Relaxed structures: Ga6Al2N5P3

One point defect at a time was put into Ga6Al2N5P3: Ga vacancy (site 2 of 6); Ga vacancy (site 4 of 6); Ga vacancy (site 6 of 6). The perfect cell has 32 atoms. Its lattice was held, and the atoms relaxed.

Ga6Al2N5P3 (Pm), relaxed in r2SCAN:
{"group": "Pm", "cell": {"a": 5.912, "b": 3.413, "c": 11.186, "beta": 90.49}, "sites": [["Al", "1a", 0.3357, 0, 0.278], ["Al", "1a", 0.7071, 0, 0.4859], ["Ga", "1a", 0.2933, 0, 0.7683], ["Ga", "1a", 0.6994, 0, 0.0204], ["Ga", "1b", 0.1271, 0.5, 0.9897], ["Ga", "1b", 0.1435, 0.5, 0.484], ["Ga", "1b", 0.8425, 0.5, 0.2522], ["Ga", "1b", 0.8518, 0.5, 0.7213], ["N", "1a", 0.6752, 0, 0.3147], ["N", "1b", 0.1419, 0.5, 0.8115], ["N", "1b", 0.172, 0.5, 0.3113], ["N", "1b", 0.8332, 0.5, 0.5413], ["N", "1b", 0.8372, 0.5, 0.0761], ["P", "1a", 0.3272, 0, 0.0698], ["P", "1a", 0.3409, 0, 0.5624], ["P", "1a", 0.6717, 0, 0.8132]]}

Ga6Al2N5P3 (Pm), relaxed in PBEsol:
{"group": "Pm", "cell": {"a": 5.907, "b": 3.409, "c": 11.174, "beta": 90.55}, "sites": [["Al", "1a", 0.3367, 0, 0.2788], ["Al", "1a", 0.7093, 0, 0.4857], ["Ga", "1a", 0.2912, 0, 0.7691], ["Ga", "1a", 0.6992, 0, 0.0204], ["Ga", "1b", 0.1251, 0.5, 0.9893], ["Ga", "1b", 0.1451, 0.5, 0.4841], ["Ga", "1b", 0.8433, 0.5, 0.2522], ["Ga", "1b", 0.8502, 0.5, 0.7204], ["N", "1a", 0.6766, 0, 0.3142], ["N", "1b", 0.1396, 0.5, 0.8114], ["N", "1b", 0.1725, 0.5, 0.311], ["N", "1b", 0.8345, 0.5, 0.5413], ["N", "1b", 0.8366, 0.5, 0.0762], ["P", "1a", 0.3266, 0, 0.0697], ["P", "1a", 0.3434, 0, 0.5631], ["P", "1a", 0.6702, 0, 0.8132]]}

Ga6Al2N5P3 (Pm), relaxed in r2SCAN+rVV10:
{"group": "Pm", "cell": {"a": 5.897, "b": 3.406, "c": 11.166, "beta": 90.5}, "sites": [["Al", "1a", 0.336, 0, 0.278], ["Al", "1a", 0.7074, 0, 0.4858], ["Ga", "1a", 0.293, 0, 0.7686], ["Ga", "1a", 0.6995, 0, 0.0205], ["Ga", "1b", 0.1266, 0.5, 0.9895], ["Ga", "1b", 0.1439, 0.5, 0.484], ["Ga", "1b", 0.8426, 0.5, 0.2522], ["Ga", "1b", 0.8516, 0.5, 0.7209], ["N", "1a", 0.6755, 0, 0.3146], ["N", "1b", 0.1415, 0.5, 0.8115], ["N", "1b", 0.1721, 0.5, 0.3112], ["N", "1b", 0.8332, 0.5, 0.5412], ["N", "1b", 0.8371, 0.5, 0.0762], ["P", "1a", 0.327, 0, 0.0697], ["P", "1a", 0.3414, 0, 0.5627], ["P", "1a", 0.6716, 0, 0.8133]]}

A neutral Ga vacancy (site 2 of 6) in Ga6Al2N5P3 (Pm), 32-atom cell, spin-polarized, relaxed in r2SCAN:
31
Lattice="0 -6.8264 0 5.9123 -3.4132 -0.0254 -0.0476 3.4132 11.1863" pbc="T T T"
Ga 5.209 -8.533 0.119
Ga 5.164 -5.12 0.139
N 5.083 -8.533 2.094
P 1.936 -6.798 2.061
N 5.044 -5.12 2.109
P 1.936 -3.442 2.061
Ga 4.166 -6.828 2.571
Ga 4.166 -3.412 2.571
Ga 0.836 -1.707 3.1
Ga 0.848 -5.12 3.185
P 3.904 -6.867 4.848
P 3.904 -3.373 4.848
N 0.937 -1.707 5.065
N 1.01 -5.12 5.174
Al 1.735 -3.366 5.743
Al 1.735 -0.048 5.743
Ga 5.048 -5.12 5.766
Ga 5.131 -1.707 5.871
N 2.028 -3.136 7.566
N 2.028 -0.277 7.566
N 4.842 -5.12 7.675
N 4.643 -1.707 7.66
Al 3.878 -3.383 8.057
Al 3.878 -0.031 8.057
Ga 0.904 -1.707 8.348
N 0.906 -1.707 10.327
P 3.894 -3.428 10.393
P 3.894 0.015 10.393
N 0.861 1.707 10.515
Ga 1.674 -3.461 10.887
Ga 1.674 0.048 10.887

A neutral Ga vacancy (site 2 of 6) in Ga6Al2N5P3 (Pm), 32-atom cell, spin-polarized, relaxed in PBEsol:
31
Lattice="0 -6.8187 0 5.9067 -3.4093 -0.0285 -0.0535 3.4093 11.1738" pbc="T T T"
Ga 5.233 -8.523 0.123
Ga 5.179 -5.114 0.155
P 1.936 -6.786 2.041
P 1.936 -3.442 2.041
N 5.089 -8.523 2.091
N 5.05 -5.114 2.116
Ga 4.168 -6.822 2.557
Ga 4.168 -3.406 2.557
Ga 0.845 -1.705 3.115
Ga 0.847 -5.114 3.198
P 3.879 -6.872 4.833
P 3.879 -3.356 4.833
N 0.926 -1.705 5.068
N 0.999 -5.114 5.165
Ga 5.031 -5.114 5.756
Al 1.716 -3.369 5.763
Al 1.716 -0.041 5.763
Ga 5.13 -1.705 5.884
N 2.002 -3.176 7.575
N 2.002 -0.234 7.575
N 4.833 -5.114 7.663
N 4.611 -1.705 7.66
Al 3.842 -3.395 8.029
Al 3.842 -0.014 8.029
Ga 0.921 -1.705 8.312
N 0.913 -1.705 10.3
P 3.903 -3.423 10.377
P 3.903 0.014 10.377
N 0.861 1.705 10.5
Ga 1.677 -3.455 10.845
Ga 1.677 0.045 10.845

A neutral Ga vacancy (site 2 of 6) in Ga6Al2N5P3 (Pm), 32-atom cell, spin-polarized, relaxed in r2SCAN+rVV10:
31
Lattice="0 -6.8113 0 5.8974 -3.4057 -0.0261 -0.0488 3.4057 11.1656" pbc="T T T"
Ga 5.201 -8.514 0.125
Ga 5.154 -5.108 0.14
N 5.073 -8.514 2.091
P 1.93 -6.783 2.051
N 5.034 -5.108 2.104
P 1.93 -3.434 2.051
Ga 4.156 -6.813 2.563
Ga 4.156 -3.404 2.563
Ga 0.837 -1.703 3.098
Ga 0.848 -5.108 3.183
P 3.891 -6.856 4.836
P 3.891 -3.361 4.836
N 0.933 -1.703 5.058
N 1.01 -5.108 5.165
Al 1.728 -3.359 5.737
Al 1.728 -0.046 5.737
Ga 5.031 -5.108 5.753
Ga 5.12 -1.703 5.866
N 2.017 -3.134 7.558
N 2.017 -0.272 7.558
N 4.827 -5.108 7.661
N 4.637 -1.703 7.653
Al 3.868 -3.377 8.043
Al 3.868 -0.029 8.043
Ga 0.896 -1.703 8.333
N 0.902 -1.703 10.306
P 3.884 -3.422 10.375
P 3.884 0.016 10.375
N 0.854 1.703 10.478
Ga 1.667 -3.454 10.858
Ga 1.667 0.049 10.858

A neutral Ga vacancy (site 4 of 6) in Ga6Al2N5P3 (Pm), 32-atom cell, relaxed in r2SCAN:
31
Lattice="0 -6.8264 0 5.9123 -3.4132 -0.0254 -0.0476 3.4132 11.1863" pbc="T T T"
Ga 5.221 -8.569 0.218
Ga 5.221 -5.083 0.218
N 5.318 -8.751 2.067
N 5.318 -4.902 2.067
P 2.005 -3.413 2.089
Ga 4.259 -3.413 2.546
P 2.644 -6.826 2.709
Ga 0.962 -5.196 3.127
Ga 0.962 -1.631 3.127
P 3.614 -6.826 4.655
P 3.741 -3.413 4.848
N 0.849 -5.099 5.169
N 0.849 -1.728 5.169
Ga 4.908 -5.153 5.64
Ga 4.908 -1.674 5.64
Al 1.591 -3.413 5.76
Al 1.569 0 5.769
N 4.746 -5.156 7.603
N 4.746 -1.67 7.603
N 1.811 -3.413 7.681
N 1.774 0 7.676
Al 3.814 -3.413 7.995
Al 3.783 0 8.061
Ga 0.796 -1.708 8.334
Ga 0.796 1.708 8.334
N 0.926 -1.727 10.325
N 0.926 1.727 10.325
P 4.042 -3.413 10.388
P 3.944 0 10.369
Ga 1.818 -3.413 10.716
Ga 1.751 0 10.967

A neutral Ga vacancy (site 4 of 6) in Ga6Al2N5P3 (Pm), 32-atom cell, relaxed in PBEsol:
31
Lattice="0 -6.8187 0 5.9067 -3.4093 -0.0285 -0.0535 3.4093 11.1738" pbc="T T T"
Ga 5.226 -8.557 0.22
Ga 5.226 -5.08 0.22
N 5.301 -8.722 2.075
N 5.301 -4.915 2.075
P 2.001 -3.409 2.09
Ga 4.254 -3.409 2.533
P 2.649 -6.819 2.674
Ga 0.963 -5.197 3.128
Ga 0.963 -1.622 3.128
P 3.606 -6.819 4.631
P 3.72 -3.409 4.832
N 0.844 -5.098 5.156
N 0.844 -1.721 5.156
Ga 4.897 -5.148 5.629
Ga 4.897 -1.671 5.629
Al 1.575 -3.409 5.751
Al 1.562 0 5.762
N 4.738 -5.151 7.593
N 4.738 -1.667 7.593
N 1.796 -3.409 7.672
N 1.764 0 7.674
Al 3.802 -3.409 7.965
Al 3.769 0 8.047
Ga 0.788 -1.709 8.33
Ga 0.788 1.709 8.33
N 0.926 -1.727 10.32
N 0.926 1.727 10.32
P 4.05 -3.409 10.357
P 3.941 0 10.361
Ga 1.828 -3.409 10.733
Ga 1.744 0 10.954

A neutral Ga vacancy (site 4 of 6) in Ga6Al2N5P3 (Pm), 32-atom cell, relaxed in r2SCAN+rVV10:
31
Lattice="0 -6.8113 0 5.8974 -3.4057 -0.0261 -0.0488 3.4057 11.1656" pbc="T T T"
Ga 5.209 -8.548 0.22
Ga 5.209 -5.075 0.22
N 5.295 -8.723 2.069
N 5.295 -4.9 2.069
P 1.996 -3.406 2.083
Ga 4.244 -3.406 2.54
P 2.631 -6.811 2.684
Ga 0.955 -5.183 3.124
Ga 0.955 -1.629 3.124
P 3.608 -6.811 4.628
P 3.729 -3.406 4.837
N 0.849 -5.089 5.158
N 0.849 -1.722 5.158
Ga 4.895 -5.143 5.627
Ga 4.895 -1.668 5.627
Al 1.586 -3.406 5.749
Al 1.568 0 5.758
N 4.735 -5.146 7.588
N 4.735 -1.665 7.588
N 1.804 -3.406 7.666
N 1.77 0 7.663
Al 3.804 -3.406 7.974
Al 3.772 0 8.046
Ga 0.794 -1.707 8.322
Ga 0.794 1.707 8.322
N 0.925 -1.725 10.311
N 0.925 1.725 10.311
P 4.035 -3.406 10.361
P 3.935 0 10.351
Ga 1.818 -3.406 10.722
Ga 1.744 0 10.944

A neutral Ga vacancy (site 6 of 6) in Ga6Al2N5P3 (Pm), 32-atom cell, relaxed in r2SCAN:
31
Lattice="0 -6.8264 0 5.9123 -3.4132 -0.0254 -0.0476 3.4132 11.1863" pbc="T T T"
Ga 5.165 -5.12 0.097
P 1.914 -6.784 2.038
P 1.914 -3.456 2.038
N 5.03 -5.12 2.065
N 5.03 -8.533 2.266
Ga 4.16 -6.88 2.52
Ga 4.16 -3.359 2.52
Ga 0.823 -1.707 3.099
Ga 0.75 -5.12 3.183
P 3.829 -6.804 4.858
P 3.829 -3.435 4.858
N 0.954 -1.707 5.105
N 0.898 -5.12 5.18
Ga 5.051 -5.12 5.768
Al 1.686 -3.437 5.753
Ga 4.973 -1.707 5.82
Al 1.686 0.023 5.753
N 1.892 -3.456 7.635
N 1.892 0.043 7.635
N 4.912 -5.12 7.664
N 4.789 -1.707 7.765
Al 3.868 -3.473 8.129
Al 3.868 0.06 8.129
Ga 0.99 -1.707 8.316
Ga 0.87 1.707 8.344
N 1.367 -1.707 10.145
N 0.842 1.707 10.307
P 3.995 -3.939 10.46
P 3.995 0.526 10.46
Ga 1.742 -3.411 10.877
Ga 1.742 -0.002 10.877

A neutral Ga vacancy (site 6 of 6) in Ga6Al2N5P3 (Pm), 32-atom cell, relaxed in PBEsol:
31
Lattice="0 -6.8187 0 5.9067 -3.4093 -0.0285 -0.0535 3.4093 11.1738" pbc="T T T"
Ga 5.154 -5.114 0.083
P 1.92 -6.772 2.037
P 1.92 -3.456 2.037
N 5.039 -5.114 2.056
N 5.046 -8.523 2.229
Ga 4.17 -6.872 2.492
Ga 4.17 -3.356 2.492
Ga 0.831 -1.705 3.101
Ga 0.754 -5.114 3.192
P 3.812 -6.799 4.832
P 3.812 -3.429 4.832
N 0.944 -1.705 5.101
N 0.886 -5.114 5.18
Al 1.674 -3.43 5.746
Al 1.674 0.021 5.746
Ga 5.033 -5.114 5.76
Ga 4.953 -1.705 5.815
N 1.881 -3.452 7.633
N 1.881 0.042 7.633
N 4.9 -5.114 7.661
N 4.778 -1.705 7.762
Al 3.854 -3.467 8.125
Al 3.854 0.058 8.125
Ga 0.977 -1.705 8.305
Ga 0.863 1.705 8.333
N 1.357 -1.705 10.138
N 0.841 1.705 10.293
P 3.993 -3.937 10.465
P 3.993 0.528 10.465
Ga 1.733 -3.411 10.868
Ga 1.733 0.001 10.868

A neutral Ga vacancy (site 6 of 6) in Ga6Al2N5P3 (Pm), 32-atom cell, relaxed in r2SCAN+rVV10:
31
Lattice="0 -6.8113 0 5.8974 -3.4057 -0.0261 -0.0488 3.4057 11.1656" pbc="T T T"
Ga 5.151 -5.108 0.094
P 1.909 -6.769 2.034
P 1.909 -3.448 2.034
N 5.019 -5.108 2.059
N 5.022 -8.514 2.247
Ga 4.152 -6.865 2.506
Ga 4.152 -3.352 2.506
Ga 0.821 -1.703 3.097
Ga 0.748 -5.108 3.181
P 3.817 -6.79 4.841
P 3.817 -3.427 4.841
N 0.95 -1.703 5.098
N 0.894 -5.108 5.172
Al 1.68 -3.428 5.743
Al 1.68 0.023 5.743
Ga 5.034 -5.108 5.756
Ga 4.956 -1.703 5.81
N 1.886 -3.449 7.623
N 1.886 0.043 7.623
N 4.897 -5.108 7.651
N 4.775 -1.703 7.754
Al 3.856 -3.464 8.118
Al 3.856 0.059 8.118
Ga 0.982 -1.703 8.3
Ga 0.867 1.703 8.329
N 1.36 -1.703 10.127
N 0.841 1.703 10.287
P 3.991 -3.929 10.447
P 3.991 0.523 10.447
Ga 1.736 -3.405 10.857
Ga 1.736 -0.001 10.857
